Crystal record: Zr2Pt2TeS2Se5 (Pm)

Zr2Pt2TeS2Se5 was built from Ti2Pt2S3Se5 (Pm; itself made from PtSe2 by substitution) by replacing Ti by Zr, then replacing 33.3% of the S by Te in an ordered pattern.

Method
The geometry is from r2SCAN+rVV10 (VASP, 450 eV cutoff) under symmetry constraints. Single-point runs followed with the hybrid HSE06 (VASP). Values from rev-vdW-DF2 (VASP) follow a separate relaxation.

Computing times, on virtual CPUs of a shared Intel Xeon server
Method | k-points | One run
r2SCAN+rVV10 (VASP) | 5×8×3 | 2.6 min on 8 CPUs
rev-vdW-DF2 (VASP) | 5×8×3 | 2.9 min on 4 CPUs
MS0 (VASP) | 5×8×3 | 7.3 min on 2 CPUs
rSCAN (VASP) | 5×8×3 | 5.9 min on 2 CPUs
HSE06 (VASP) | 6×8×4 | 48 min on 16 CPUs
One run is the wall time to compute the 12-atom cell from scratch, at fixed geometry with those k-points, plus any analysis of its bands, orbitals and charges, which differs between methods. HSE06 (VASP) takes its exact exchange from every second k-point along each axis.

The formation energy's elemental references include the S8 molecule. HSE06 tends to make a metal's bands too wide and its moments too large, so a GGA is often nearer to measurement. The density of states is a broadened average over interpolated bands, and can be 20% or more from the value at the Fermi level itself.

Properties
Formation energy (eV/atom): r2SCAN+rVV10 gives −0.934, rev-vdW-DF2 gives −0.820
Volume per atom (Å³): r2SCAN+rVV10 gives 23.22, rev-vdW-DF2 gives 22.70
Density of states within 0.4 eV of E_F (states/eV per atom): r2SCAN+rVV10 gives 0.12, HSE06 gives 0.06, rev-vdW-DF2 gives 0.19

It has no band gap in r2SCAN+rVV10, and the states at the Fermi level are mainly Zr d and Se p. It has none in HSE06 either. The tight-binding model GFN1-xTB has no result, as its cell changes shape by over a third as it relaxes.

Stability
Its r2SCAN+rVV10 energy of mixing from Zr2Pt2S3Se5 and Zr2Pt2Te3Se5 in the Pm structure is +71 meV/atom.

Structure
The crystal is monoclinic (Pm). Its primitive cell in POSCAR format:
Zr2Pt2TeS2Se5
1.0
6.4483 0 -0.0011
0 3.719 0
-0.0019 0 11.6181
Te S Zr Se Pt
1 2 2 5 2
Direct
0.6685 0 0.1595
0.8353 0.5 0.397
0.3302 0 0.3957
0.0045 0 0.9956
0.4968 0.5 0.9944
0.6647 0 0.6067
0.8318 0.5 0.8591
0.168 0.5 0.6075
0.3349 0 0.8573
0.1664 0.5 0.1339
0.9997 0 0.4977
0.4993 0.5 0.4955